Relaxed structures: ScHf5C6

The outermost plane of Hf on both faces of a (010) film of ScHf5C6 was replaced by Ti, Zr or Ta. The film has 24 atoms in its cell. They relaxed, at the in-plane lattice that an earlier step gave it.

A (010) film of ScHf5C6, about 10 Å thick ({110} on the underlying cubic axes), relaxed in PBEsol:
24
Lattice="5.6366 -0.0024 0 -1.8789 5.3253 0 0 0 21.1687" pbc="T T F"
C 3.741 1.306 6.547
C 0.016 4.017 6.547
Hf 0 0 6.657
Hf 1.879 2.661 6.656
Hf 2.818 -0.001 8.129
C 0.947 1.325 8.071
Sc -0.939 2.663 8.127
C 2.811 3.998 8.071
Hf 0 0 9.82
C 3.753 1.317 9.798
Hf 1.879 2.661 9.807
C 0.005 4.006 9.798
Hf -0.939 2.663 11.348
Hf 2.818 -0.001 11.361
C 0.944 1.343 11.37
C 2.813 3.98 11.37
Sc 0 0 13.041
Hf 1.879 2.661 13.04
C 3.75 1.336 13.098
C 0.008 3.987 13.098
Hf 2.818 -0.001 14.512
Hf -0.939 2.663 14.512
C 0.956 1.354 14.621
C 2.802 3.969 14.621

A (010) film of ScHf5C6, about 10 Å thick ({110} on the underlying cubic axes), with Ti for the outermost Hf, relaxed in PBEsol:
24
Lattice="5.6366 -0.0024 0 -1.8789 5.3253 0 0 0 21.0728" pbc="T T F"
C 3.737 1.312 6.556
C 0.021 4.011 6.556
Ti 0 0 6.755
Ti 1.879 2.661 6.753
C 0.946 1.323 8.009
C 2.811 4 8.009
Hf 2.818 -0.001 8.07
Sc -0.939 2.663 8.067
Hf 0 0 9.78
C 3.753 1.318 9.754
Hf 1.879 2.661 9.768
C 0.004 4.005 9.754
Hf 2.818 -0.001 11.305
C 0.944 1.342 11.319
Hf -0.939 2.663 11.293
C 2.814 3.981 11.319
Sc 0 0 13.005
Hf 1.879 2.661 13.003
C 3.751 1.337 13.064
C 0.007 3.986 13.064
Ti 2.818 -0.001 14.32
Ti -0.939 2.663 14.317
C 0.961 1.348 14.517
C 2.797 3.975 14.517

A (010) film of ScHf5C6, about 10 Å thick ({110} on the underlying cubic axes), with Zr for the outermost Hf, relaxed in PBEsol:
24
Lattice="5.6366 -0.0024 0 -1.8789 5.3253 0 0 0 21.0728" pbc="T T F"
C 3.743 1.308 6.521
C 0.015 4.015 6.521
Zr 0 0 6.576
Zr 1.879 2.661 6.576
C 0.948 1.324 8.025
C 2.81 3.999 8.025
Hf 2.818 -0.001 8.083
Sc -0.939 2.663 8.083
Hf 0 0 9.769
C 3.753 1.318 9.757
Hf 1.879 2.661 9.756
C 0.005 4.005 9.757
Hf 2.818 -0.001 11.317
C 0.944 1.343 11.316
Hf -0.939 2.663 11.304
C 2.813 3.98 11.316
Sc 0 0 12.989
C 3.749 1.336 13.048
Hf 1.879 2.661 12.99
C 0.009 3.987 13.048
Zr 2.818 -0.001 14.497
Zr -0.939 2.663 14.496
C 0.954 1.352 14.552
C 2.803 3.971 14.552

A (010) film of ScHf5C6, about 10 Å thick ({110} on the underlying cubic axes), with Ta for the outermost Hf, relaxed in PBEsol:
24
Lattice="5.6366 -0.0024 0 -1.8789 5.3253 0 0 0 21.0728" pbc="T T F"
C 3.748 1.314 6.49
C 0.01 4.009 6.49
Ta 0 0 6.717
Ta 1.879 2.661 6.716
C 0.946 1.326 8.015
C 2.812 3.997 8.015
Hf 2.818 -0.001 8.073
Sc -0.939 2.663 8.072
C 3.753 1.317 9.742
C 0.005 4.006 9.742
Hf 0 0 9.791
Hf 1.879 2.661 9.779
Hf 2.818 -0.001 11.294
C 0.945 1.344 11.33
Hf -0.939 2.663 11.281
C 2.813 3.979 11.33
Sc 0 0 13.001
Hf 1.879 2.661 13
C 3.751 1.335 13.057
C 0.007 3.988 13.057
Ta 2.818 -0.001 14.357
Ta -0.939 2.663 14.356
C 0.949 1.347 14.582
C 2.808 3.976 14.582
